Crystal record: TiW2VSi4 (Pmm2)

This crystal was modelled from TiW2TaSi4 (Pmm2; itself made from TiSi by substitution) by replacing Ta by V.

Structure relaxed by PBE in the program VASP. Relaxed separately: the machine-learned potential PET-MAD-S 1.6.

Computing times, on virtual CPUs of a shared server
Method | k-points | One run
PBE (VASP) | 13×5×8 | 2.4 min on 2 CPUs
MS2 (VASP) | 13×5×8 | 6.9 min on 2 CPUs
PET-MAD-S 1.6 | n/a | under 1 s on 1 CPU
One run is the wall time to compute the 8-atom cell from scratch, at fixed geometry with those k-points, plus any analysis of its bands, orbitals and charges, which differs between methods.

The density of states is a broadened average over interpolated bands, and can be 20% or more from the value at the Fermi level itself.

The crystal is orthorhombic, Pmm2 (No. 25), with a = 2.954 Å, b = 7.725 Å, c = 5.111 Å. Its sites are Si 2g (0, 0.253, 0.628), 2h (1/2, 0.248, 0.140); Ti 1b (0, 1/2, 0.968); V 1d (1/2, 1/2, 0.467); W 1c (1/2, 0, 0.469), 1a (0, 0, 0.966).

At 0 K, PET-MAD-S 1.6 finds no imaginary vibration in a supercell of 64 atoms.

Method | Formation energy (eV/atom) | Volume per atom (Å³) | Bulk modulus (GPa) | Density of states at E_F (states/eV per atom)
PBE | −0.221 | 14.58 | n/a | 0.56
PET-MAD-S 1.6 | −0.189 | 14.77 | 164 | n/a

It has no band gap in PBE, and the states at the Fermi level are mainly V d and W d.